Orthorhombic Sc2SnTe4 from first principles

This crystal was derived from Sc2HfS4 (Cmmm) by replacing S by Te, then replacing Hf by Sn.

Our DFT code relaxed the cell in r2SCAN, with our DFT code's soft PAW datasets, plane waves to 500 eV, Gaussian smearing of 0.1 eV. A copy was also relaxed with the hybrid HSE06 (our DFT code), PBEsol (our DFT code) and the machine-learned potential PET-OMat-S.

Computing times, on virtual CPUs of a shared Intel Xeon server
Method | k-points | One run
r2SCAN (our DFT code) | 6×6×9 | 2.8 min on 1 CPU
PBEsol (our DFT code) | 6×6×9 | 1.9 min on 1 CPU
r2SCAN+SOC (our DFT code) | 6×6×9 | 3.1 min on 4 CPUs
r2SCAN-L (VASP) | 6×6×9 | not given
HSE06 (our DFT code) | 5×5×7 | 2.1 min on 6 CPUs
HSE12 (our DFT code) | 5×5×7 | 2.3 min on 8 CPUs
PET-OMat-S | n/a | under 1 s on 1 CPU
One run is the wall time to compute the 7-atom cell from scratch, at fixed geometry with those k-points, plus any analysis of its bands, orbitals and charges, which differs between methods.

HSE06 tends to make a metal's bands too wide and its moments too large, so a GGA is often nearer to measurement. The density of states is a broadened average over interpolated bands, and can be 20% or more from the value at the Fermi level itself.

The crystal is orthorhombic (Cmmm). Its primitive cell in extended XYZ format, in Å:
7
Lattice="7.2112 -0.0162 0 -2.2335 6.8566 0 0 0 4.2482" pbc="T T T"
Te 1.188 1.632 0
Te 3.79 5.208 0
Te 4.94 1.637 2.124
Te 0.038 5.204 2.124
Sc -1.117 3.428 0
Sc 3.606 -0.008 0
Sn 2.489 3.42 2.124

Formation energy (eV/atom): r2SCAN gives −0.980, HSE06 gives −0.969, PBEsol gives −0.854, PET-OMat-S gives −0.851
Volume per atom (Å³): r2SCAN gives 29.99, HSE06 gives 29.63, PBEsol gives 28.41, PET-OMat-S gives 30.00
Bulk modulus (GPa): PBEsol gives 47, PET-OMat-S gives 43
Density of states at E_F (states/eV per atom): r2SCAN gives 0.36, HSE06 gives 0.26, PBEsol gives 0.43
Shear modulus (GPa): PBEsol gives 26, PET-OMat-S gives 25
Debye temperature from elasticity (K): PBEsol gives 225, PET-OMat-S gives 223
Highest phonon at Γ (cm⁻¹): r2SCAN gives 214, PBEsol gives 210, PET-OMat-S gives 208

It has no band gap in r2SCAN, and the states at the Fermi level are mainly Sc d and Te p. It has none in HSE06 or HSE12 either.

At 0 K, r2SCAN finds no imaginary vibration at the zone centre.